Relaxed structures: Ti3Ni4

The amount of Pt in Ti3Ni4 was varied, by putting it in place of one Ni atom (8-fold site) in cells of 28 and 14 atoms. In each cell the atoms and the lattice relaxed.

Ti3Ni4 (R-3), relaxed in PBE:
{"group": "R-3", "cell": {"a": 11.259, "c": 5.049}, "sites": [["Ni", "3a", 0, 0, 0], ["Ni", "3b", 0, 0, 0.5], ["Ni", "18f", 0.0528, 0.2651, 0.2059], ["Ti", "18f", 0.0431, 0.2198, 0.7166]]}

Pt substituting for Ni (8-fold site) in Ti3Ni4 (R-3), 6.25% Pt, relaxed in PBE:
{"group": "R-3", "cell": {"a": 11.311, "c": 10.169}, "sites": [["Ni", "3a", 0, 0, 0], ["Ni", "6c", 0, 0, 0.2438], ["Ni", "18f", 0.0513, 0.7864, 0.1465], ["Ni", "18f", 0.0557, 0.7898, 0.6466], ["Pt", "3b", 0, 0, 0.5], ["Ti", "18f", 0.0426, 0.8237, 0.8915], ["Ti", "18f", 0.0443, 0.8181, 0.3897]]}

Pt substituting for Ni (8-fold site) in Ti3Ni4 (R-3), 12.5% Pt, relaxed in PBE:
{"group": "R-3", "cell": {"a": 11.361, "c": 5.12}, "sites": [["Ni", "3a", 0, 0, 0], ["Ni", "18f", 0.0538, 0.2654, 0.2089], ["Pt", "3b", 0, 0, 0.5], ["Ti", "18f", 0.0437, 0.225, 0.7221]]}
